Relaxed structures from a DFT study of interstitial Cl in InN (P63mc)

They can include metastable forms and reference structures, such as a clean host or a free molecule. Learned potentials proposed many of the starting structures, and made any amorphous part.

A periodic cell (ClIn36N36, charge -1), relaxed in HSE06:
73
Lattice="10.6423 0 0 5.3212 9.2165 0 0 0 11.4437" pbc="T T T"
In 8.885 5.128 0.003
In 12.436 5.128 0.002
In 10.66 8.204 0.003
Cl 0.015 0.006 1.083
N 3.567 2.056 2.148
N 7.103 2.055 2.149
N 5.334 5.121 2.15
N 8.886 5.127 2.162
N 12.426 5.127 2.161
N 10.656 8.193 2.162
N 10.656 2.232 2.277
N 7.266 8.106 2.274
N 14.05 8.11 2.268
In 5.335 1.021 2.83
In 3.553 4.105 2.829
In 7.116 4.106 2.828
In 1.796 1.033 2.857
In 8.875 1.034 2.854
In 10.657 4.182 2.928
In 8.954 7.133 2.929
In 12.361 7.134 2.923
In 5.335 7.168 2.852
N 1.8 1.037 5.031
N 5.34 1.028 5.001
N 8.883 1.036 5.028
N 3.561 4.109 5.001
N 7.119 4.109 5
N 5.34 7.173 5.026
N 10.661 4.139 5.095
N 8.916 7.16 5.095
N 12.407 7.161 5.092
In 3.577 2.065 5.693
In 7.105 2.064 5.69
In 10.662 2.066 5.681
In 5.34 5.12 5.689
In 12.449 5.123 5.75
In 7.121 8.199 5.682
In 10.662 8.218 5.749
In 14.201 8.198 5.681
In 8.873 5.122 5.751
N 3.58 2.063 7.849
N 7.086 2.064 7.846
N 5.333 5.1 7.845
N 14.196 8.193 7.85
N 10.655 2.056 7.851
N 8.869 5.117 7.906
N 12.44 5.116 7.905
N 7.111 8.193 7.851
N 10.654 8.21 7.904
In 1.799 1.035 8.525
In 8.866 1.036 8.521
In 5.332 7.156 8.521
In 12.429 7.173 8.549
In 5.333 1.04 8.579
In 3.57 4.094 8.58
In 7.096 4.094 8.581
In 10.654 4.096 8.55
In 8.877 7.173 8.55
N 8.825 1.068 10.646
N 5.338 7.106 10.646
N 5.34 1.029 10.744
N 1.852 1.066 10.653
N 3.563 4.106 10.745
N 7.116 4.106 10.746
N 10.66 4.153 10.711
N 8.93 7.151 10.711
N 12.389 7.151 10.711
In 3.567 2.057 11.417
In 7.113 2.057 11.418
In 10.659 2.139 11.384
In 5.339 5.129 11.418
In 7.185 8.158 11.383
In 14.135 8.16 11.375

A periodic cell (ClIn36N36, net moment 1 μB), relaxed in HSE06:
73
Lattice="10.6423 0 0 5.3212 9.2165 0 0 0 11.4437" pbc="T T T"
Cl 15.047 8.711 1.196
N 8.904 5.137 2.149
N 12.456 5.164 2.146
N 10.701 8.199 2.147
N 7.151 2.042 2.154
N 3.574 2.059 2.151
N 10.648 2.101 2.195
N 5.346 5.165 2.151
N 7.142 8.164 2.192
In 1.788 1.028 2.812
In 5.352 1.035 2.821
In 3.575 4.112 2.822
In 7.127 4.113 2.795
In 10.683 4.132 2.828
In 8.92 7.18 2.828
In 12.356 7.131 2.989
In 8.884 1.159 3.079
In 5.442 7.11 3.07
N 14.169 8.174 3.29
N 1.821 1.048 4.981
N 5.341 1.045 4.988
N 3.578 4.098 4.989
N 7.144 4.124 4.962
N 10.674 4.139 4.994
N 8.922 7.171 4.993
N 5.444 7.138 5.248
N 12.387 7.149 5.186
N 8.906 1.141 5.254
In 3.577 2.062 5.707
In 7.06 2.117 5.709
In 10.75 2.12 5.711
In 5.364 5.055 5.711
In 8.903 5.139 5.708
In 12.451 5.085 5.722
In 7.21 8.245 5.71
In 10.631 8.237 5.721
In 14.23 8.211 5.651
N 7.035 2.104 7.846
N 5.343 5.037 7.848
N 3.561 2.051 7.881
N 10.738 2.098 7.853
N 8.888 5.127 7.888
N 12.438 5.064 7.873
N 7.187 8.243 7.853
N 10.608 8.233 7.872
N 14.205 8.197 7.948
In 8.884 1.163 8.311
In 5.452 7.107 8.32
In 12.335 7.118 8.39
In 1.8 1.035 8.609
In 5.327 1.044 8.593
In 3.57 4.085 8.592
In 7.118 4.105 8.614
In 10.658 4.101 8.609
In 8.884 7.174 8.608
N 8.868 1.17 10.454
N 5.442 7.096 10.464
In 14.217 8.21 10.454
N 12.388 7.151 10.593
N 1.781 1.025 10.777
N 5.348 1.038 10.759
N 3.574 4.108 10.757
N 7.119 4.107 10.775
N 10.677 4.105 10.769
N 8.896 7.19 10.768
In 7.155 2.038 11.405
In 10.613 2.031 11.431
In 3.563 2.055 11.434
In 8.901 5.137 11.431
In 5.343 5.173 11.403
In 12.45 5.158 11.417
In 7.067 8.172 11.431
In 10.693 8.201 11.418

A periodic cell (ClIn36N36, charge +1), relaxed in DD-RSH-CAM:
73
Lattice="10.6423 0 0 5.3212 9.2165 0 0 0 11.4437" pbc="T T T"
Cl 14.797 8.018 1.291
N 7.132 2.038 2.148
N 3.563 2.059 2.15
N 8.905 5.122 2.149
N 10.698 8.202 2.147
N 10.641 2.035 2.161
N 5.366 5.137 2.18
N 12.451 5.158 2.152
N 7.134 8.166 2.189
In 1.795 1.019 2.828
In 5.337 1.038 2.825
In 3.578 4.107 2.83
In 7.138 4.088 2.815
In 10.677 4.1 2.812
In 8.928 7.17 2.82
N 14.209 8.216 2.913
In 8.877 1.177 3.029
In 12.335 7.124 2.995
In 5.587 7.028 3.159
N 1.81 1.046 4.993
N 5.334 1.051 4.99
N 3.577 4.104 4.995
N 7.136 4.121 4.984
N 10.666 4.12 4.979
N 8.905 7.171 4.987
N 8.892 1.083 5.185
N 12.419 7.175 5.154
N 5.402 7.156 5.267
In 3.568 2.068 5.708
In 7.067 2.1 5.708
In 10.721 2.1 5.706
In 5.353 5.049 5.742
In 8.901 5.136 5.707
In 12.442 5.087 5.7
In 10.626 8.239 5.701
In 14.217 8.213 5.737
In 7.205 8.251 5.737
N 12.428 5.064 7.848
N 10.585 8.242 7.848
N 3.554 2.066 7.881
N 7.038 2.111 7.852
N 10.718 2.098 7.851
N 5.332 5.066 7.876
N 8.884 5.135 7.886
N 7.168 8.245 7.871
N 14.182 8.217 8.008
In 8.875 1.203 8.37
In 5.444 7.123 8.377
In 12.284 7.104 8.381
In 1.798 1.048 8.603
In 5.316 1.049 8.584
In 3.557 4.097 8.599
In 7.112 4.121 8.61
In 10.653 4.11 8.6
In 8.876 7.178 8.606
In 14.131 8.248 10.398
N 8.867 1.15 10.543
N 5.382 7.174 10.537
N 12.335 7.147 10.562
N 5.338 1.046 10.75
N 1.782 1.034 10.771
N 3.571 4.132 10.765
N 7.102 4.129 10.772
N 10.67 4.105 10.764
N 8.876 7.192 10.769
In 10.627 2.038 11.419
In 3.56 2.074 11.431
In 7.124 2.063 11.408
In 8.894 5.138 11.428
In 5.333 5.198 11.423
In 12.439 5.17 11.415
In 7.074 8.193 11.431
In 10.669 8.211 11.411

A periodic cell (ClIn36N36, net moment 1 μB), relaxed in DD-RSH-CAM:
73
Lattice="10.6423 0 0 5.3212 9.2165 0 0 0 11.4437" pbc="T T T"
Cl 14.787 7.946 1.279
N 7.137 2.036 2.146
N 8.91 5.123 2.147
N 10.7 8.204 2.147
N 10.645 2.034 2.157
N 3.568 2.061 2.151
N 5.373 5.139 2.186
N 12.455 5.164 2.154
N 7.133 8.169 2.188
In 1.799 1.02 2.827
In 5.341 1.039 2.827
In 3.582 4.109 2.831
In 7.142 4.087 2.815
In 10.682 4.1 2.811
In 8.928 7.17 2.819
N 14.222 8.206 2.906
In 8.884 1.166 3.017
In 12.335 7.126 3
In 5.594 7.03 3.175
N 1.808 1.045 4.993
N 5.333 1.05 4.991
N 3.574 4.103 4.997
N 7.136 4.12 4.984
N 10.665 4.118 4.977
N 8.902 7.17 4.986
N 8.892 1.077 5.176
N 12.417 7.173 5.159
N 5.398 7.154 5.285
In 3.568 2.067 5.709
In 7.069 2.098 5.703
In 10.72 2.098 5.703
In 5.353 5.043 5.746
In 8.901 5.135 5.707
In 12.441 5.084 5.701
In 10.623 8.239 5.7
In 14.212 8.214 5.744
In 7.207 8.252 5.741
N 7.04 2.113 7.847
N 10.719 2.101 7.849
N 12.429 5.067 7.849
N 10.585 8.245 7.845
N 3.555 2.069 7.882
N 5.333 5.068 7.879
N 8.883 5.137 7.885
N 7.167 8.247 7.874
N 14.179 8.223 8.008
In 8.877 1.208 8.368
In 5.437 7.128 8.375
In 12.282 7.105 8.381
In 1.798 1.049 8.605
In 5.317 1.05 8.582
In 3.557 4.1 8.602
In 7.112 4.121 8.611
In 10.652 4.113 8.599
In 8.877 7.179 8.607
In 14.125 8.261 10.39
N 8.866 1.158 10.545
N 5.376 7.173 10.538
N 12.332 7.153 10.561
N 5.334 1.048 10.747
N 1.781 1.035 10.771
N 3.567 4.134 10.767
N 7.101 4.13 10.771
N 10.669 4.111 10.761
N 8.873 7.193 10.768
In 10.63 2.046 11.417
In 3.559 2.075 11.434
In 7.12 2.066 11.408
In 8.893 5.139 11.427
In 5.333 5.196 11.427
In 12.438 5.176 11.417
In 7.072 8.193 11.43
In 10.665 8.213 11.41

A periodic cell (ClIn36N36, charge -1), relaxed in DD-RSH-CAM:
73
Lattice="10.6423 0 0 5.3212 9.2165 0 0 0 11.4437" pbc="T T T"
In 8.886 5.128 0.002
In 12.436 5.128 0.001
In 10.66 8.203 0.002
Cl 0.015 0.006 1.084
N 3.566 2.055 2.148
N 7.103 2.055 2.149
N 5.334 5.121 2.15
N 8.886 5.127 2.163
N 12.425 5.127 2.162
N 10.655 8.193 2.162
N 10.655 2.23 2.277
N 7.264 8.106 2.274
N 14.051 8.111 2.268
In 5.334 1.021 2.829
In 3.553 4.105 2.829
In 7.116 4.106 2.827
In 1.796 1.033 2.858
In 8.875 1.034 2.855
In 10.657 4.181 2.927
In 8.953 7.133 2.928
In 12.362 7.134 2.923
In 5.335 7.167 2.853
N 1.801 1.038 5.032
N 5.34 1.028 5.002
N 8.883 1.037 5.029
N 3.562 4.109 5.001
N 7.119 4.109 5
N 5.34 7.173 5.027
N 10.661 4.139 5.095
N 8.917 7.16 5.095
N 12.407 7.162 5.091
In 3.577 2.065 5.693
In 7.105 2.064 5.69
In 10.662 2.066 5.681
In 5.34 5.12 5.689
In 12.449 5.123 5.749
In 7.121 8.199 5.681
In 10.662 8.218 5.748
In 14.201 8.198 5.681
In 8.874 5.122 5.751
N 3.579 2.063 7.849
N 7.086 2.064 7.846
N 5.333 5.1 7.845
N 10.655 2.056 7.852
N 8.869 5.117 7.906
N 12.439 5.116 7.905
N 7.111 8.193 7.851
N 10.653 8.209 7.904
N 14.196 8.193 7.85
In 1.799 1.035 8.525
In 8.866 1.036 8.521
In 10.654 4.096 8.55
In 5.332 7.155 8.521
In 8.877 7.173 8.55
In 12.428 7.172 8.549
In 5.333 1.039 8.579
In 3.57 4.094 8.579
In 7.096 4.094 8.581
N 8.826 1.067 10.647
N 5.338 7.107 10.647
N 5.34 1.029 10.745
N 1.851 1.065 10.654
N 3.563 4.106 10.745
N 7.116 4.106 10.746
N 10.66 4.152 10.711
N 8.929 7.152 10.711
N 12.39 7.151 10.711
In 3.567 2.058 11.416
In 7.113 2.057 11.417
In 10.659 2.138 11.384
In 5.339 5.129 11.417
In 7.183 8.159 11.383
In 14.136 8.161 11.375

A periodic cell (ClIn36N36, net moment 1 μB), relaxed in DD-RSH-CAM:
73
Lattice="10.6423 0 0 5.3212 9.2165 0 0 0 11.4437" pbc="T T T"
Cl 15.055 8.712 1.198
N 8.904 5.137 2.149
N 12.454 5.161 2.146
N 10.698 8.198 2.148
N 7.15 2.042 2.155
N 3.575 2.059 2.151
N 10.648 2.099 2.198
N 5.345 5.165 2.151
N 7.142 8.165 2.195
In 1.79 1.029 2.813
In 5.352 1.035 2.82
In 3.575 4.112 2.821
In 7.127 4.113 2.794
In 10.681 4.129 2.827
In 8.917 7.18 2.828
In 12.348 7.126 2.988
In 8.883 1.156 3.077
In 5.44 7.111 3.068
N 14.162 8.171 3.291
N 1.822 1.049 4.981
N 5.34 1.045 4.988
N 3.578 4.098 4.989
N 7.144 4.125 4.962
N 10.674 4.139 4.994
N 8.923 7.171 4.994
N 5.44 7.14 5.248
N 12.389 7.15 5.188
N 8.906 1.137 5.255
In 3.577 2.063 5.707
In 7.061 2.116 5.707
In 10.748 2.119 5.709
In 5.364 5.057 5.709
In 8.903 5.139 5.709
In 12.451 5.086 5.722
In 7.209 8.245 5.708
In 10.631 8.237 5.722
In 14.229 8.211 5.658
N 7.035 2.104 7.844
N 5.343 5.037 7.847
N 3.562 2.051 7.882
N 10.738 2.098 7.851
N 8.889 5.127 7.89
N 12.438 5.064 7.873
N 7.188 8.243 7.851
N 10.608 8.233 7.873
N 14.205 8.197 7.957
In 8.884 1.165 8.311
In 5.454 7.106 8.319
In 12.335 7.118 8.392
In 1.8 1.035 8.608
In 5.327 1.044 8.592
In 3.57 4.086 8.591
In 7.118 4.105 8.613
In 10.659 4.1 8.609
In 8.884 7.175 8.607
In 14.221 8.211 10.448
N 8.87 1.173 10.453
N 5.446 7.096 10.462
N 12.389 7.151 10.593
N 1.781 1.025 10.778
N 5.349 1.038 10.759
N 3.575 4.109 10.757
N 7.12 4.108 10.775
N 10.678 4.104 10.77
N 8.897 7.191 10.769
In 7.156 2.038 11.403
In 10.614 2.03 11.432
In 3.563 2.056 11.433
In 8.902 5.137 11.43
In 5.344 5.174 11.401
In 12.451 5.158 11.416
In 7.068 8.173 11.432
In 10.693 8.201 11.417
